Relaxed structures: Pd2HgAg

Biaxial strain was applied to Pd2HgAg in the (010) plane. Positive strain is tensile. Indices refer to the conventional cell of the ordered crystal (C2/m). On the hexagonal axes of the simpler crystal in which Ag and Hg aren't told apart, (010) is of the type {11-20}. The atoms and the rest of the lattice relaxed, so that the only stress is the imposed one.

Pd2HgAg (C2/m), -2% biaxial strain in the (010) plane, relaxed in PBE:
{"group": "C2/m", "cell": {"a": 9.162, "b": 3.079, "c": 4.941, "beta": 101.08}, "sites": [["Ag", "2d", 0, 0.5, 0.5], ["Hg", "2a", 0, 0, 0], ["Pd", "4i", 0.2495, 0.5, 0.252]]}

Pd2HgAg (C2/m), -1% biaxial strain in the (010) plane, relaxed in PBE:
{"group": "C2/m", "cell": {"a": 9.256, "b": 3.027, "c": 4.991, "beta": 101.08}, "sites": [["Ag", "2d", 0, 0.5, 0.5], ["Hg", "2a", 0, 0, 0], ["Pd", "4i", 0.2494, 0.5, 0.252]]}

Pd2HgAg (C2/m), +1% biaxial strain in the (010) plane, relaxed in PBE:
{"group": "C2/m", "cell": {"a": 9.443, "b": 2.953, "c": 5.092, "beta": 101.08}, "sites": [["Ag", "2d", 0, 0.5, 0.5], ["Hg", "2a", 0, 0, 0], ["Pd", "4i", 0.2492, 0.5, 0.252]]}

Pd2HgAg (C2/m), +2% biaxial strain in the (010) plane, relaxed in PBE:
{"group": "C2/m", "cell": {"a": 9.536, "b": 2.924, "c": 5.143, "beta": 101.08}, "sites": [["Ag", "2d", 0, 0.5, 0.5], ["Hg", "2a", 0, 0, 0], ["Pd", "4i", 0.2491, 0.5, 0.2521]]}

Pd2HgAg (C2/m), +2% biaxial strain in the (010) plane, other dimensions held, relaxed in PBE:
{"group": "C2/m", "cell": {"a": 9.536, "b": 2.986, "c": 5.143, "beta": 101.08}, "sites": [["Ag", "2d", 0, 0.5, 0.5], ["Hg", "2a", 0, 0, 0], ["Pd", "4i", 0.2489, 0.5, 0.2519]]}
